Relaxed structures: MgZn6Se5Te2

In MgZn6Se5Te2, every Zn atom was replaced by Mn, Cd or Hg. Each began in the structure of MgZn6Se5Te2, and the atoms and the lattice relaxed within its symmetry.

MgMn6Se5Te2 (R3m), spin-polarized, relaxed in PBEsol (VASP):
{"group": "R3m", "cell": {"a": 4.215, "c": 72.254}, "sites": [["Mg", "3a", 0, 0, 0.2913], ["Mn", "3a", 0, 0, 0.0037], ["Mn", "3a", 0, 0, 0.1396], ["Mn", "3a", 0, 0, 0.4276], ["Mn", "3a", 0, 0, 0.5711], ["Mn", "3a", 0, 0, 0.7156], ["Mn", "3a", 0, 0, 0.8513], ["Se", "3a", 0, 0, 0.0385], ["Se", "3a", 0, 0, 0.1747], ["Se", "3a", 0, 0, 0.3267], ["Se", "3a", 0, 0, 0.4626], ["Se", "3a", 0, 0, 0.7506], ["Te", "3a", 0, 0, 0.6077], ["Te", "3a", 0, 0, 0.8891]]}

MgCd6Se5Te2 (R3m), relaxed in PBEsol (VASP):
{"group": "R3m", "cell": {"a": 4.382, "c": 75.086}, "sites": [["Cd", "3a", 0, 0, 0.1466], ["Cd", "3a", 0, 0, 0.2853], ["Cd", "3a", 0, 0, 0.4278], ["Cd", "3a", 0, 0, 0.5724], ["Cd", "3a", 0, 0, 0.8596], ["Cd", "3a", 0, 0, 0.998], ["Mg", "3a", 0, 0, 0.71], ["Se", "3a", 0, 0, 0.2501], ["Se", "3a", 0, 0, 0.5372], ["Se", "3a", 0, 0, 0.6758], ["Se", "3a", 0, 0, 0.8244], ["Se", "3a", 0, 0, 0.9629], ["Te", "3a", 0, 0, 0.1092], ["Te", "3a", 0, 0, 0.3906]]}

MgHg6Se5Te2 (R3m), relaxed in PBEsol (VASP):
{"group": "R3m", "cell": {"a": 4.413, "c": 75.424}, "sites": [["Hg", "3a", 0, 0, 0.0015], ["Hg", "3a", 0, 0, 0.1404], ["Hg", "3a", 0, 0, 0.4274], ["Hg", "3a", 0, 0, 0.5727], ["Hg", "3a", 0, 0, 0.7144], ["Hg", "3a", 0, 0, 0.8538], ["Mg", "3a", 0, 0, 0.2899], ["Se", "3a", 0, 0, 0.0368], ["Se", "3a", 0, 0, 0.1759], ["Se", "3a", 0, 0, 0.3238], ["Se", "3a", 0, 0, 0.4628], ["Se", "3a", 0, 0, 0.7498], ["Te", "3a", 0, 0, 0.6096], ["Te", "3a", 0, 0, 0.8912]]}

MgMn6Se5Te2 (R3m), held on the lattice of MgZn6Se5Te2, spin-polarized, relaxed in r2SCAN (VASP):
{"group": "R3m", "cell": {"a": 4.123, "c": 71.13}, "sites": [["Mg", "3a", 0, 0, 0.2914], ["Mn", "3a", 0, 0, 0.0032], ["Mn", "3a", 0, 0, 0.1396], ["Mn", "3a", 0, 0, 0.4274], ["Mn", "3a", 0, 0, 0.5718], ["Mn", "3a", 0, 0, 0.7152], ["Mn", "3a", 0, 0, 0.8518], ["Se", "3a", 0, 0, 0.0381], ["Se", "3a", 0, 0, 0.1746], ["Se", "3a", 0, 0, 0.3262], ["Se", "3a", 0, 0, 0.4624], ["Se", "3a", 0, 0, 0.7502], ["Te", "3a", 0, 0, 0.6086], ["Te", "3a", 0, 0, 0.8893]]}

MgMn6Se5Te2 (R3m), held on the lattice of MgZn6Se5Te2, spin-polarized, relaxed in PBEsol (VASP):
{"group": "R3m", "cell": {"a": 4.098, "c": 70.862}, "sites": [["Mg", "3a", 0, 0, 0.2918], ["Mn", "3a", 0, 0, 0.0043], ["Mn", "3a", 0, 0, 0.1393], ["Mn", "3a", 0, 0, 0.4276], ["Mn", "3a", 0, 0, 0.5709], ["Mn", "3a", 0, 0, 0.7159], ["Mn", "3a", 0, 0, 0.8508], ["Se", "3a", 0, 0, 0.0391], ["Se", "3a", 0, 0, 0.1742], ["Se", "3a", 0, 0, 0.3271], ["Se", "3a", 0, 0, 0.4625], ["Se", "3a", 0, 0, 0.7508], ["Te", "3a", 0, 0, 0.6074], ["Te", "3a", 0, 0, 0.8883]]}
